Relaxed structures: MgCdHgTe3

In MgCdHgTe3, every Te atom was replaced by S or Se. Each began in the structure of MgCdHgTe3, and the atoms and the lattice relaxed within its symmetry.

MgCdHgSe3 (Imm2), relaxed in PBEsol:
{"group": "Imm2", "cell": {"a": 4.299, "b": 4.3, "c": 17.966}, "sites": [["Cd", "2b", 0, 0.5, 0.331], ["Hg", "2b", 0, 0.5, 0.0019], ["Mg", "2b", 0, 0.5, 0.667], ["Se", "2a", 0, 0, 0.2461], ["Se", "2a", 0, 0, 0.5884], ["Se", "2a", 0, 0, 0.9155]]}
